Relaxed structures: Nb6AsP5

A uniaxial stress strained Nb6AsP5 along [100]. Positive strain is tensile. Indices refer to the conventional cell of the ordered crystal (C2). On the tetragonal axes of the simpler crystal in which P and As aren't told apart, [100] is of the type <110>. The atoms and the rest of the lattice relaxed, so that the only stress is the imposed one.

Nb6AsP5 (C2), +1% uniaxial strain along [100], relaxed in PBE (VASP):
{"group": "C2", "cell": {"a": 4.809, "b": 11.419, "c": 7.523, "beta": 108.35}, "sites": [["As", "2a", 0, 0.9171, 0], ["Nb", "2a", 0, 0.502, 0], ["Nb", "2b", 0, 0.7503, 0.5], ["Nb", "4c", 0.159, 0.2471, 0.831], ["Nb", "4c", 0.171, 0.0009, 0.3392], ["P", "2b", 0, 0.1685, 0.5], ["P", "4c", 0.163, 0.6674, 0.8322], ["P", "4c", 0.1674, 0.4179, 0.3316]]}

Nb6AsP5 (C2), +2% uniaxial strain along [100], relaxed in PBE (VASP):
{"group": "C2", "cell": {"a": 4.857, "b": 11.354, "c": 7.534, "beta": 108.51}, "sites": [["As", "2a", 0, 0.9175, 0], ["Nb", "2a", 0, 0.5017, 0], ["Nb", "2b", 0, 0.7502, 0.5], ["Nb", "4c", 0.1588, 0.247, 0.831], ["Nb", "4c", 0.1713, 0.0006, 0.3393], ["P", "2b", 0, 0.1686, 0.5], ["P", "4c", 0.1631, 0.6675, 0.8323], ["P", "4c", 0.1675, 0.418, 0.3316]]}

Nb6AsP5 (C2), +3% uniaxial strain along [100], relaxed in PBE (VASP):
{"group": "C2", "cell": {"a": 4.904, "b": 11.316, "c": 7.538, "beta": 108.66}, "sites": [["As", "2a", 0, 0.9177, 0], ["Nb", "2a", 0, 0.5014, 0], ["Nb", "2b", 0, 0.7501, 0.5], ["Nb", "4c", 0.1586, 0.2469, 0.831], ["Nb", "4c", 0.1714, 0.0005, 0.3395], ["P", "2b", 0, 0.1687, 0.5], ["P", "4c", 0.1631, 0.6677, 0.8323], ["P", "4c", 0.1676, 0.418, 0.3315]]}

Nb6AsP5 (C2), +3% uniaxial strain along [100], other dimensions held, relaxed in PBE (VASP):
{"group": "C2", "cell": {"a": 4.904, "b": 11.47, "c": 7.538, "beta": 108.69}, "sites": [["As", "2a", 0, 0.9173, 0], ["Nb", "2a", 0, 0.5019, 0], ["Nb", "2b", 0, 0.7504, 0.5], ["Nb", "4c", 0.1587, 0.2472, 0.831], ["Nb", "4c", 0.1712, 0.0009, 0.3395], ["P", "2b", 0, 0.1684, 0.5], ["P", "4c", 0.1632, 0.6673, 0.8323], ["P", "4c", 0.1675, 0.4178, 0.3316]]}
